Relaxed structures: BaSr2Ti3O9

In BaSr2Ti3O9, one Ti atom in 6 (site 2 of 2) was replaced by Sc, V or Ru. All runs used one cell of 30 atoms, in which the atoms and the lattice relaxed.

Sc substituting for Ti (site 2 of 2) in BaSr2Ti3O9 (P-3m1), 1 in 6, relaxed in PBEsol:
{"group": "P-3m1", "cell": {"a": 5.591, "c": 13.678}, "sites": [["Ba", "2c", 0, 0, 0.2516], ["O", "6i", 0.002, 0.501, 0.2547], ["O", "6i", 0.1678, 0.3356, 0.4199], ["O", "6i", 0.1729, 0.3458, 0.9129], ["Sc", "1a", 0, 0, 0], ["Sr", "2d", "1/3", "2/3", 0.0836], ["Sr", "2d", "1/3", "2/3", 0.5819], ["Ti", "1b", 0, 0, 0.5], ["Ti", "2d", "1/3", "2/3", 0.3331], ["Ti", "2d", "1/3", "2/3", 0.8353]]}

V substituting for Ti (site 2 of 2) in BaSr2Ti3O9 (P-3m1), 1 in 6, spin-polarized, relaxed in PBEsol:
{"group": "P-3m1", "cell": {"a": 5.524, "c": 13.525}, "sites": [["Ba", "2c", 0, 0, 0.2492], ["O", "6i", 0.0001, 0.5001, 0.7518], ["O", "6i", 0.1654, 0.3308, 0.9205], ["O", "6i", 0.1681, 0.3361, 0.4178], ["Sr", "2d", "1/3", "2/3", 0.0826], ["Sr", "2d", "1/3", "2/3", 0.5824], ["Ti", "1b", 0, 0, 0.5], ["Ti", "2d", "1/3", "2/3", 0.3332], ["Ti", "2d", "1/3", "2/3", 0.8352], ["V", "1a", 0, 0, 0]]}

Ru substituting for Ti (site 2 of 2) in BaSr2Ti3O9 (P-3m1), 1 in 6, spin-polarized, relaxed in PBEsol:
{"group": "P-3m1", "cell": {"a": 5.545, "c": 13.541}, "sites": [["Ba", "2c", 0, 0, 0.2503], ["O", "6i", 0.0002, 0.5001, 0.2495], ["O", "6i", 0.168, 0.3359, 0.4181], ["O", "6i", 0.1689, 0.3378, 0.9188], ["Ru", "1a", 0, 0, 0], ["Sr", "2d", "1/3", "2/3", 0.0842], ["Sr", "2d", "1/3", "2/3", 0.5822], ["Ti", "1b", 0, 0, 0.5], ["Ti", "2d", "1/3", "2/3", 0.3334], ["Ti", "2d", "1/3", "2/3", 0.835]]}
